Tetragonal RuCoIr from first principles

RuCoIr was modelled from RuCoNi (I4mm; itself made from Ni by substitution) by replacing Ni by Ir.

The geometry is from PBEsol (VASP, 450 eV cutoff) under symmetry constraints. Values from the machine-learned potential PET-OMat-S follow a separate relaxation.

Computing times, on virtual CPUs of a shared server
Method | k-points | One run
PBEsol (VASP) | 15×15×15 | 3.7 min on 1 CPU
r2SCAN (VASP) | 15×15×15 | 5.3 min on 4 CPUs
PET-OMat-S | n/a | under 1 s on 1 CPU
One run is the wall time to compute the 3-atom cell from scratch, at fixed geometry with those k-points, plus any analysis of its bands, orbitals and charges, which differs between methods.

The plasma energy is the unscreened one, from the bands' slopes on the Fermi surface, which was sampled on a fine grid of its own, and not on the k-mesh. It is not the plasmon's energy, which is shifted by transitions between bands. Among metals that have been measured, Drude fits to optical data mostly come within 10% of such values for simple and noble metals. They are up to about 40% lower for transition metals and their compounds, and lower still for strongly correlated ones. The mean over directions is a root mean square. Spin-orbit coupling can matter with Ir: in tests on metals with 5d elements, it lowered the plasma energy by 5% typically and 17% at most. Bulk RuCoIr was computed with parallel spins. At its relaxed geometry under PBEsol, the lower of two antiparallel starts ends within 15 meV per magnetic atom, so the true order is left open.

data_RuCoIr
_symmetry_space_group_name_H-M 'I4mm'
_symmetry_Int_Tables_number 107
_cell_length_a 2.642
_cell_length_b 2.642
_cell_length_c 10.812
_cell_angle_alpha 90
_cell_angle_beta 90
_cell_angle_gamma 90
loop_
_atom_site_label
_atom_site_fract_x
_atom_site_fract_y
_atom_site_fract_z
Co1 0 0 0.6647
Ir1 0 0 0.3302
Ru1 0 0 0.0051

Property | Method and value
Formation energy (eV/atom) | PBEsol gives 0.070, PET-OMat-S gives 0.069
Spin moment per atom (μB) | PBEsol gives 0.29
Volume per atom (Å³) | PBEsol gives 12.58, PET-OMat-S gives 13.05
Drude plasma energy (mean over directions), in eV | PBEsol gives 7.30

It has no band gap in PBEsol, and the states at the Fermi level are mainly Co d, Ru d and Ir d. In Quantum ESPRESSO, PBEsol gives a spin moment per atom of 0.40 μB. With 19×19×19 k-points in place of 15×15×15, PBEsol gives a spin moment per atom of 0.32 μB. r2SCAN in the program VASP disagrees on the spin moment per atom, giving 0.58 μB.

At 0 K, PET-OMat-S finds no imaginary vibration in a supercell of 48 atoms. In PBEsol it is unstable against its elements.